PtAg2H2 (Immm)

The starting structure is that of Li2PtH2 (Immm), with Li replaced by Ag.

How was it computed?
Structure relaxed by PBEsol in the program VASP. Relaxed separately: the machine-learned potential PET-MAD-S 1.6.

Computing times, on virtual CPUs of a shared server
Method | k-points | One run
PBEsol (VASP) | 13×13×13 | 2.5 min on 1 CPU
revTPSS (VASP) | 13×13×13 | 3.9 min on 2 CPUs
PET-MAD-S 1.6 | n/a | under 1 s on 1 CPU
One run is the wall time to compute the 5-atom cell from scratch, at fixed geometry with those k-points, plus any analysis of its bands, orbitals and charges, which differs between methods.

A machine-learned potential finds that this structure, once disturbed, distorts and gains at least 9 meV per atom. The density of states is a broadened average over interpolated bands, and can be 20% or more from the value at the Fermi level itself. The k-mesh alone can make changes of about 3% in the density of states, so its trend here is hardly resolved.

Where are the atoms?
The crystal is orthorhombic (Immm). Its primitive cell in extended XYZ format, in Å:
5
Lattice="0 -2.8889 0 3.8043 0 0 -1.9021 1.4445 5.175" pbc="T T T"
H 0 0 1.681
H 1.902 -1.444 3.494
Ag 0 0 3.607
Ag 1.902 -1.444 1.568
Pt 0 0 0

What does the calculation predict?
Formation energy (eV/atom): PBEsol gives 0.084, PET-MAD-S 1.6 gives 0.075
Volume per atom (Å³): PBEsol gives 11.37, PET-MAD-S 1.6 gives 11.90
Density of states at E_F (states/eV per atom): PBEsol gives 0.16

It has no band gap in PBEsol, and the states at the Fermi level are mainly Pt d and Ag d.

What is known of its stability?
At 0 K, PET-MAD-S 1.6 finds it unstable, with imaginary vibration at the zone centre (down to 32i cm⁻¹). In PBEsol it is unstable against its elements.